Relaxed structures: PbCd3S4

Biaxial strain was applied to PbCd3S4 in the (100) plane. Positive strain is tensile. Indices refer to the conventional cell of the ordered crystal (Cm). The atoms and the rest of the lattice relaxed, so that the only stress is the imposed one.

PbCd3S4 (Cm), +1% biaxial strain in the (100) plane, relaxed in HSE06:
{"group": "Cm", "cell": {"a": 15.138, "b": 4.301, "c": 7.044, "beta": 110.13}, "sites": [["Cd", "2a", 0.0162, 0.5, 0.1859], ["Cd", "2a", 0.2366, 0, 0.5633], ["Cd", "2a", 0.4819, 0.5, 0.6784], ["Pb", "2a", 0.2695, 0.5, 0.0365], ["S", "2a", 0.1615, 0, 0.8367], ["S", "2a", 0.199, 0.5, 0.3482], ["S", "2a", 0.4197, 0, 0.7912], ["S", "2a", 0.4675, 0.5, 0.3116]]}

PbCd3S4 (Cm), +1% biaxial strain in the (100) plane, relaxed in PBEsol:
{"group": "Cm", "cell": {"a": 14.637, "b": 4.261, "c": 6.877, "beta": 108.21}, "sites": [["Cd", "2a", 0.0218, 0, 0.3152], ["Cd", "2a", 0.2705, 0.5, 0.4454], ["Cd", "2a", 0.4797, 0, 0.8129], ["Pb", "2a", 0.2222, 0, 0.9814], ["S", "2a", 0.0309, 0, 0.6828], ["S", "2a", 0.086, 0.5, 0.1999], ["S", "2a", 0.2963, 0, 0.657], ["S", "2a", 0.3409, 0.5, 0.1537]]}

PbCd3S4 (Cm), +1% biaxial strain in the (100) plane, relaxed in r2SCAN:
{"group": "Cm", "cell": {"a": 14.857, "b": 4.31, "c": 6.963, "beta": 108.68}, "sites": [["Cd", "2a", 0.0214, 0, 0.32], ["Cd", "2a", 0.269, 0.5, 0.4407], ["Cd", "2a", 0.4805, 0, 0.8168], ["Pb", "2a", 0.2254, 0, 0.9734], ["S", "2a", 0.0297, 0, 0.6861], ["S", "2a", 0.0844, 0.5, 0.2052], ["S", "2a", 0.2971, 0, 0.6524], ["S", "2a", 0.3408, 0.5, 0.1536]]}

PbCd3S4 (Cm), +2% biaxial strain in the (100) plane, relaxed in HSE06:
{"group": "Cm", "cell": {"a": 15.211, "b": 4.344, "c": 7.118, "beta": 111.42}, "sites": [["Cd", "2a", 0.0176, 0, 0.3267], ["Cd", "2a", 0.2624, 0.5, 0.4325], ["Cd", "2a", 0.4858, 0, 0.8176], ["Pb", "2a", 0.2336, 0, 0.9546], ["S", "2a", 0.032, 0, 0.6921], ["S", "2a", 0.0776, 0.5, 0.2141], ["S", "2a", 0.3021, 0, 0.646], ["S", "2a", 0.3372, 0.5, 0.1647]]}

PbCd3S4 (Cm), +2% biaxial strain in the (100) plane, relaxed in PBEsol:
{"group": "Cm", "cell": {"a": 14.601, "b": 4.303, "c": 6.946, "beta": 109.13}, "sites": [["Cd", "2a", 0.0188, 0.5, 0.1839], ["Cd", "2a", 0.2278, 0, 0.5551], ["Cd", "2a", 0.4772, 0.5, 0.6817], ["Pb", "2a", 0.2766, 0.5, 0.0241], ["S", "2a", 0.1599, 0, 0.8461], ["S", "2a", 0.204, 0.5, 0.346], ["S", "2a", 0.4153, 0, 0.7968], ["S", "2a", 0.4721, 0.5, 0.3181]]}

PbCd3S4 (Cm), +2% biaxial strain in the (100) plane, relaxed in r2SCAN:
{"group": "Cm", "cell": {"a": 14.825, "b": 4.352, "c": 7.032, "beta": 109.55}, "sites": [["Cd", "2a", 0.0221, 0, 0.3226], ["Cd", "2a", 0.2701, 0.5, 0.4405], ["Cd", "2a", 0.482, 0, 0.8188], ["Pb", "2a", 0.2266, 0, 0.9688], ["S", "2a", 0.0276, 0, 0.6855], ["S", "2a", 0.083, 0.5, 0.2078], ["S", "2a", 0.2969, 0, 0.65], ["S", "2a", 0.3399, 0.5, 0.1543]]}

PbCd3S4 (Cm), +3% biaxial strain in the (100) plane, relaxed in HSE06:
{"group": "Cm", "cell": {"a": 15.364, "b": 4.386, "c": 7.196, "beta": 113.3}, "sites": [["Cd", "2a", 0.0161, 0, 0.3339], ["Cd", "2a", 0.2599, 0.5, 0.4256], ["Cd", "2a", 0.4881, 0, 0.822], ["Pb", "2a", 0.2383, 0, 0.9419], ["S", "2a", 0.0333, 0, 0.7002], ["S", "2a", 0.0736, 0.5, 0.2214], ["S", "2a", 0.3041, 0, 0.6365], ["S", "2a", 0.3349, 0.5, 0.1668]]}

PbCd3S4 (Cm), +3% biaxial strain in the (100) plane, relaxed in PBEsol:
{"group": "Cm", "cell": {"a": 14.575, "b": 4.346, "c": 7.015, "beta": 110.25}, "sites": [["Cd", "2a", 0.0239, 0, 0.3223], ["Cd", "2a", 0.2747, 0.5, 0.4444], ["Cd", "2a", 0.4829, 0, 0.8211], ["Pb", "2a", 0.2245, 0, 0.9685], ["S", "2a", 0.0238, 0, 0.6809], ["S", "2a", 0.0836, 0.5, 0.2082], ["S", "2a", 0.2957, 0, 0.6502], ["S", "2a", 0.3392, 0.5, 0.1528]]}

PbCd3S4 (Cm), +3% biaxial strain in the (100) plane, relaxed in r2SCAN:
{"group": "Cm", "cell": {"a": 14.796, "b": 4.395, "c": 7.102, "beta": 110.46}, "sites": [["Cd", "2a", 0.0165, 0.5, 0.1786], ["Cd", "2a", 0.2289, 0, 0.5602], ["Cd", "2a", 0.4773, 0.5, 0.6742], ["Pb", "2a", 0.2719, 0.5, 0.0365], ["S", "2a", 0.1611, 0, 0.8452], ["S", "2a", 0.2032, 0.5, 0.3533], ["S", "2a", 0.4185, 0, 0.7892], ["S", "2a", 0.4744, 0.5, 0.3145]]}

PbCd3S4 (Cm), +3% biaxial strain in the (100) plane, other dimensions held, relaxed in HSE06:
{"group": "Cm", "cell": {"a": 15.153, "b": 4.386, "c": 7.182, "beta": 109.54}, "sites": [["Cd", "2a", 0.0156, 0, 0.3275], ["Cd", "2a", 0.2596, 0.5, 0.4325], ["Cd", "2a", 0.4868, 0, 0.8166], ["Pb", "2a", 0.2351, 0, 0.9561], ["S", "2a", 0.0352, 0, 0.6943], ["S", "2a", 0.0764, 0.5, 0.2128], ["S", "2a", 0.3032, 0, 0.6441], ["S", "2a", 0.3364, 0.5, 0.1644]]}

PbCd3S4 (Cm), +3% biaxial strain in the (100) plane, other dimensions held, relaxed in PBEsol:
{"group": "Cm", "cell": {"a": 14.722, "b": 4.346, "c": 7.013, "beta": 107.9}, "sites": [["Cd", "2a", 0.0189, 0, 0.3202], ["Cd", "2a", 0.2648, 0.5, 0.4409], ["Cd", "2a", 0.4837, 0, 0.8137], ["Pb", "2a", 0.2276, 0, 0.9721], ["S", "2a", 0.0334, 0, 0.6877], ["S", "2a", 0.0813, 0.5, 0.2045], ["S", "2a", 0.2997, 0, 0.6506], ["S", "2a", 0.3389, 0.5, 0.1586]]}

PbCd3S4 (Cm), +3% biaxial strain in the (100) plane, other dimensions held, relaxed in r2SCAN:
{"group": "Cm", "cell": {"a": 14.936, "b": 4.395, "c": 7.1, "beta": 108.34}, "sites": [["Cd", "2a", 0.0158, 0.5, 0.1834], ["Cd", "2a", 0.2364, 0, 0.5629], ["Cd", "2a", 0.4815, 0.5, 0.6759], ["Pb", "2a", 0.2696, 0.5, 0.0343], ["S", "2a", 0.1613, 0, 0.8417], ["S", "2a", 0.1998, 0.5, 0.3531], ["S", "2a", 0.42, 0, 0.7912], ["S", "2a", 0.4673, 0.5, 0.3093]]}
